Computed properties of TiTaNi4 (F-43m)

TiTaNi4 was modelled from TiTaCo4 (F-43m; itself made from TiCo2 by substitution) by replacing Co by Ni.

GPAW relaxed the cell in PBE, with GPAW's PBE PAW data sets, plane waves to 650 eV, Gaussian smearing of 0.1 eV. That geometry also served for PBEsol (VASP). A copy was also relaxed with the machine-learned potential MACE-MPA-0.

Computing times, on virtual CPUs of a shared server
Method | k-points | One run
PBE (GPAW) | 10×10×10 | 2.5 min on 6 CPUs
PBEsol (VASP) | 10×10×10 | not given
MACE-MPA-0 | n/a | under 1 s on 1 CPU
One run is the wall time to compute the 6-atom cell from scratch, at fixed geometry with those k-points, plus any analysis of its bands, orbitals and charges, which differs between methods.

The density of states is a broadened average over interpolated bands, and can be 20% or more from the value at the Fermi level itself. The spins were started parallel, and another order may lie lower.

{"space_group": "F-43m (No. 216)", "abc_angstrom": [6.741, 6.741, 6.741], "angles": [90, 90, 90], "sites": [["Ti", "4c", 0.25, 0.25, 0.25], ["Ni", "16e", 0.1249, 0.1249, 0.6249], ["Ta", "4a", 0, 0, 0]]}

Property | PBE | MACE-MPA-0 | PBEsol
Formation energy (eV/atom) | −0.299 | −0.287 | n/a
Spin moment per atom (μB) | 0.11 | n/a | 0.00
Volume per atom (Å³) | 12.76 | 12.82 | n/a
Bulk modulus (GPa) | n/a | 205 | n/a
Density of states at E_F (states/eV per atom) | 1.37 | n/a | 1.43

It has no band gap in PBE, and the states at the Fermi level are mainly Ni d and Ti d.

At 0 K, MACE-MPA-0 finds no imaginary vibration in a supercell of 48 atoms.